Crystal record: Lu3In3Te2Se4 (P1)

Lu3In3Te2Se4 was modelled from ScInSe2 (R3m) by replacing Sc by Lu, then replacing 33.3% of the Se by Te in an ordered pattern.

How was it computed?
VASP relaxed the cell in HSE06, with PBE PAW potentials (Se, In_d, Te_GW, Lu), a 500 eV cutoff, Gaussian smearing of 0.02 eV, 25% exact exchange screened at 0.2 1/Å, and energies, forces and stresses corrected to twice the k-points along each axis by r2SCAN's change. A copy was also relaxed with r2SCAN (VASP).

Computing times, on virtual CPUs of a shared Intel Xeon server
Method | k-points | One run
HSE06 (VASP) | 2×2×2 | 13 min on 16 CPUs
r2SCAN (VASP) | 5×5×4 | 4.1 min on 16 CPUs
One run is the wall time to compute the 12-atom cell from scratch, at fixed geometry with those k-points, plus any analysis of its bands, orbitals and charges, which differs between methods. Semilocal runs correct the energies, forces and stresses of HSE06 (VASP) for a coarse k-mesh, and a single run's time leaves them out.

Spin-orbit coupling is left out of the properties listed below, though the crystal holds Te. The HSE06 k-mesh is coarse, which can put its gap about 0.1 eV off.

Where are the atoms?
data_Lu3In3Te2Se4
_symmetry_space_group_name_H-M 'P1'
_symmetry_Int_Tables_number 1
_cell_length_a 7.137
_cell_length_b 7.157
_cell_length_c 8.758
_cell_angle_alpha 100.26
_cell_angle_beta 97.98
_cell_angle_gamma 119.84
loop_
_atom_site_label
_atom_site_fract_x
_atom_site_fract_y
_atom_site_fract_z
Lu1 0.0048 0.9993 0.9946
Lu2 0.6557 0.3234 0.9941
Lu3 0.3614 0.6816 0.013
Se1 0.4027 0.4018 0.1849
Te1 0.0846 0.7547 0.228
Se2 0.754 0.0902 0.1918
Se3 0.2686 0.9153 0.8174
Te2 0.9273 0.2534 0.7784
Se4 0.6082 0.5983 0.8228
In1 0.171 0.2159 0.4552
In2 0.7911 0.4785 0.4627
In3 0.4762 0.793 0.5735

What is known of its stability?
At 0 K, the machine-learned potential PET-OMAD-S finds no imaginary vibration in a supercell of 48 atoms.

What does the calculation predict?
Method | Band gap (eV) | Formation energy (eV/atom) | Volume per atom (Å³)
HSE06 | 1.29 | −1.290 | 30.67
r2SCAN | 1.03 | −1.306 | 30.39

In HSE06 the gap is indirect. PBEsol in the program GPAW disagrees on the band gap, giving 0.34 eV. The machine-learned potential PET-OMAD-S disagrees on the volume per atom, giving 28.12 Å³.